Relaxed structures: SrTiO3

In SrTiO3, one Ti atom in 6 was replaced by V, In or Bi. All runs used one cell of 30 atoms, in which the atoms and the lattice relaxed.

SrTiO3 (Pm), relaxed in PBEsol:
{"group": "Pm", "cell": {"a": 3.896, "b": 3.888, "c": 3.897, "beta": 90.06}, "sites": [["O", "1a", 0.4903, 0, 0.5098], ["O", "1b", 0.4907, 0.5, 0.0086], ["O", "1b", 0.9916, 0.5, 0.5095], ["Sr", "1a", 0.0027, 0, 0.997], ["Ti", "1b", 0.5046, 0.5, 0.4951]]}

SrTiO3 (started in Pm), relaxed in r2SCAN:
{"group": "Amm2", "cell": {"a": 3.903, "b": 5.532, "c": 5.538}, "sites": [["O", "2a", 0, 0, 0.4904], ["O", "4e", 0.5, 0.2499, 0.7406], ["Sr", "2a", 0, 0, 0.0026], ["Ti", "2b", 0.5, 0, 0.5056]]}

V substituting for Ti in SrTiO3 (Pm), 1 in 6, spin-polarized, relaxed in PBEsol:
30
Lattice="-3.8794 0.0043 5.4856 -3.8794 -0.0043 -5.4856 0 -8.2243 2.7364" pbc="T T T"
Sr -3.879 -0.006 -5.464
O -3.878 -5.499 -2.72
Sr -3.878 -2.741 -2.72
Ti -5.819 -0.003 -2.72
O -3.853 -0.002 -2.722
V -1.94 -0.008 -2.721
O -5.819 -4.112 -1.353
O -1.94 -4.111 -1.353
O -5.819 -1.367 -1.351
O -1.94 -1.34 -1.388
Sr -3.878 -5.493 0.017
Ti -5.819 -2.739 0.022
O -3.878 -2.725 0.013
Ti -1.94 -2.743 0.025
Sr -3.88 -0.002 0.022
O -5.819 -6.857 1.395
O -1.94 -6.875 1.37
O -5.819 -4.108 1.399
O -1.94 -4.111 1.382
O -1.94 -1.362 1.382
O -5.819 -1.346 1.41
Ti -5.819 -5.485 2.763
O -3.881 -5.495 2.766
Ti -1.94 -5.495 2.757
Sr -3.881 -2.737 2.765
O -3.906 0.002 2.764
O -1.94 -6.853 4.132
O -5.819 -6.879 4.168
Sr -3.881 -5.488 5.503
O -3.881 -2.721 5.499

In substituting for Ti in SrTiO3 (Pm), 1 in 6, relaxed in PBEsol:
30
Lattice="-3.9422 0.0222 5.5686 -3.9402 -0.02 -5.5672 0.0018 -8.3445 2.7524" pbc="T T T"
Sr -3.924 -2.831 -2.771
In -1.986 -0.012 -2.742
O -3.981 -5.635 -2.627
O -2.009 -4.174 -1.365
O -5.725 -1.423 -1.376
O -2.278 -1.464 -1.254
O -4.068 -8.148 -0.145
Sr -3.926 -5.551 0.017
Ti -5.847 -2.788 0.014
Ti -1.92 -2.797 0.001
O -3.986 -2.964 0.171
O -5.987 -1.464 1.329
O -5.956 -6.932 1.409
O -6.131 -4.185 1.386
O -1.984 -1.379 1.421
O -2.007 -6.857 1.491
O -1.846 -4.129 1.453
O -3.983 -5.368 2.666
Sr -7.843 -8.34 2.782
Sr -3.946 -8.329 2.777
Ti -1.932 -5.551 2.817
Ti -5.865 -5.548 2.766
Sr -3.857 -2.787 2.792
Ti -1.984 0.004 2.788
O -3.861 -0.168 3
O -5.724 -6.863 4.094
O -2.218 -6.909 4.198
O -2.024 -4.157 4.204
O -3.991 -2.682 5.447
Sr -3.93 -5.512 5.571

Bi substituting for Ti in SrTiO3 (Pm), 1 in 6, spin-polarized, relaxed in PBEsol:
30
Lattice="-3.948 0.084 5.6309 -3.948 -0.084 -5.6309 0 -8.4321 2.6896" pbc="T T T"
Sr -3.986 -3.067 -2.99
O -3.958 -5.601 -2.864
O -5.922 -1.43 -1.384
O -1.974 -1.324 -1.117
Sr -3.991 -5.636 -0.097
Ti -1.974 -2.969 -0.127
Ti -5.922 -2.902 -0.147
Sr -3.949 -0.126 -0.065
O -4.08 -8.293 0.033
O -3.952 -2.868 -0.027
O -5.922 -4.295 1.268
O -1.974 -4.219 1.32
O -5.922 -1.536 1.331
O -5.922 -7.083 1.543
O -1.974 -7.006 1.51
O -1.974 -1.369 1.508
Sr -3.91 -2.983 2.641
Ti -5.922 -5.657 2.652
Ti -1.974 -5.685 2.783
O -3.938 -5.517 2.767
Ti -1.974 -0.074 2.782
Bi -5.922 0.032 2.801
O -1.974 -4.115 4.121
O -5.922 -3.978 4.059
O -1.974 -6.89 4.248
O -5.922 -6.61 4.309
Sr -3.905 -5.552 5.534
O -3.944 -2.784 5.604
Sr -3.947 -0.042 5.566
O -3.816 -8.209 5.664

Bi substituting for Ti in SrTiO3 (Pm), 1 in 6, spin-polarized, relaxed in r2SCAN:
30
Lattice="-3.9629 0.0479 5.6548 -3.9629 -0.0479 -5.6548 0 -8.4726 2.7556" pbc="T T T"
Sr -4.004 -3.039 -2.925
O -3.966 -5.604 -2.847
Bi -1.981 -0.051 -2.8
O -1.981 -4.12 -1.49
O -5.944 -1.411 -1.373
O -1.981 -1.322 -1.09
Sr -3.982 -5.66 -0.055
Ti -1.981 -2.969 -0.063
Ti -5.944 -2.914 -0.074
O -4.093 -8.327 0.018
O -3.972 -2.874 -0.009
Sr -3.97 -0.075 0.003
O -5.944 -4.278 1.328
O -5.944 -1.525 1.34
O -1.981 -4.198 1.38
O -5.944 -7.047 1.479
O -1.981 -6.937 1.452
O -1.981 -1.409 1.54
Ti -5.944 -5.696 2.69
Sr -3.921 -2.991 2.729
Ti -1.981 -5.709 2.85
O -3.96 -5.556 2.808
Ti -1.981 -0.123 2.832
O -1.981 -6.985 4.206
O -5.944 -6.829 4.222
O -1.981 -4.169 4.187
Sr -3.944 -5.612 5.6
O -3.953 -2.826 5.645
O -3.833 -8.279 5.673
Sr -3.956 -0.027 5.658
